Y3SeS2 (Immm)

Y3SeS2 was modelled from YS (Fm-3m) by replacing 33.3% of the S by Se in an ordered pattern.

How was it computed?
We optimised the atoms and lattice with plane-wave PBEsol in VASP, keeping the symmetry. For comparison we relaxed it with the machine-learned potential PET-MAD-S 1.6.

Computing times, on virtual CPUs of a shared server
Method | k-points | One run
PBEsol (VASP) | 10×10×10 | 3.9 min on 1 CPU
r2SCAN (VASP) | 10×10×10 | 3.9 min on 4 CPUs
PET-MAD-S 1.6 | n/a | under 1 s on 1 CPU
One run is the wall time to compute the 6-atom cell from scratch, at fixed geometry with those k-points, plus any analysis of its bands, orbitals and charges, which differs between methods.

The formation energy's elemental references include the S8 molecule. The plasma energy is the unscreened one, from the bands' slopes on the Fermi surface, which was sampled on a fine grid of its own, and not on the k-mesh. It is not the plasmon's energy, which is shifted by transitions between bands. Among metals that have been measured, Drude fits to optical data mostly come within 10% of such values for simple and noble metals. They are up to about 40% lower for transition metals and their compounds, and lower still for strongly correlated ones. The mean over directions is a root mean square. The product ρλ of resistivity and mean free path follows from the Fermi surface alone, which was sampled on a fine grid of its own, and not on the k-mesh. It assumes one mean free path λ for all electrons, and gives neither ρ nor λ by itself. The smaller it is, the less resistivity a thin film's or wire's surfaces add. As a guide to real films it is rough: among metals that have been measured, fits to resistivity against thickness match it for some, and are larger for most, at times tenfold. The mean over directions is a harmonic one.

What does the calculation predict?
Formation energy (eV/atom): PBEsol gives −2.037, PET-MAD-S 1.6 gives −2.206
Volume per atom (Å³): PBEsol gives 21.24, PET-MAD-S 1.6 gives 22.04
Drude plasma energy (mean over directions), in eV: PBEsol gives 5.84
Resistivity times mean free path, ρλ (mean over directions), in 10⁻¹⁶ Ω m²: PBEsol gives 12.0

It has no band gap in PBEsol, and the states at the Fermi level are mainly Y d.

What is known of its stability?
At 0 K, PET-MAD-S 1.6 finds no imaginary vibration in a supercell of 48 atoms. Its PBEsol energy of mixing from YS and YSe in the Fm-3m structure is +9 meV/atom.

Where are the atoms?
The crystal is orthorhombic (Immm). Its primitive cell in POSCAR format:
Y3SeS2
1.0
2.762 0 -2.762
0 5.5392 0
5.5451 -2.7696 2.7831
Se S Y
1 2 3
Direct
0 0 0
0.3368 0.6632 0.3265
0.6632 0.3368 0.6735
0.6773 0.8227 0.6455
0 0.5 0
0.3227 0.1773 0.3545